Computed properties of InGa2S4 (Pm)

InGa2S4 was derived from In3S4 (R-3m) by replacing 66.7% of the In by Ga in an ordered pattern.

How was it computed?
We optimised the atoms and lattice with plane-wave rev-vdW-DF2 in VASP, keeping the symmetry. For comparison we relaxed it with r2SCAN+D3(BJ) (VASP) and BEEF-vdW (VASP).

Computing times, on virtual CPUs of a shared Intel Xeon server
Method | k-points | One run
rev-vdW-DF2 (VASP) | 8×5×3 | 2.6 min on 8 CPUs
BEEF-vdW (VASP) | 8×5×3 | 1.9 min on 12 CPUs
r2SCAN+D3(BJ) (VASP) | 8×5×3 | 2.1 min on 8 CPUs
One run is the wall time to compute the 14-atom cell from scratch, at fixed geometry with those k-points, plus any analysis of its bands, orbitals and charges, which differs between methods.

The formation energy's elemental references include the S8 molecule. BEEF-vdW is a GGA with nonlocal correlation for dispersion forces, fitted with surface chemistry in mind. The density of states is a broadened average over interpolated bands, and can be 20% or more from the value at the Fermi level itself. The k-mesh alone changes the proportions of a cell here by 1.0%, so axial ratios and single lattice constants are uncertain by about that much.

Where are the atoms?
Monoclinic, Pm (No. 6), with a = 6.484 Å, b = 3.641 Å, c = 12.283 Å, β = 98.5°
S 1a (0.908, 0, 0.6301), 1b (0.407, 1/2, 0.6272), 1a (0.150, 0, 0.3916), 1b (0.668, 1/2, 0.3746), 1a (0.634, 0, 0.1043), 1b (0.147, 1/2, 0.1404), 1a (0.260, 0, 0.8714), 1b (0.747, 1/2, 0.8690)
In 1a (0.970, 0, 0.9973), 1a (0.444, 0, 0.2727)
Ga 1b (0.474, 1/2, 0.9839), 1b (0.109, 1/2, 0.7204), 1a (0.606, 0, 0.7150), 1b (0.976, 1/2, 0.3021)

What does the calculation predict?
Method | Formation energy (eV/atom) | Volume per atom (Å³) | Density of states within 0.4 eV of E_F (states/eV per atom)
rev-vdW-DF2 | −0.636 | 20.49 | 0.18
r2SCAN+D3(BJ) | −0.716 | 20.21 | 0.16
BEEF-vdW | −0.564 | 22.13 | 0.19

It has no band gap in rev-vdW-DF2, and the states at the Fermi level are mainly S p and Ga s.

What is known of its stability?
Its rev-vdW-DF2 energy of mixing from In3S4 and Ga3S4 in the R-3m structure is +14 meV/atom.